Relaxed structures: Mo2CoNi

In Mo2CoNi, every Mo atom was replaced by Nb or W. Each began in the structure of Mo2CoNi, and the atoms and the lattice relaxed within its symmetry.

Nb2CoNi (Pmmm), held on the lattice of Mo2CoNi, relaxed in PBE (VASP):
{"group": "Pmmm", "cell": {"a": 2.641, "b": 3.744, "c": 5.283}, "sites": [["Co", "1c", 0, 0, 0.5], ["Nb", "2t", 0.5, 0.5, 0.253], ["Ni", "1a", 0, 0, 0]]}
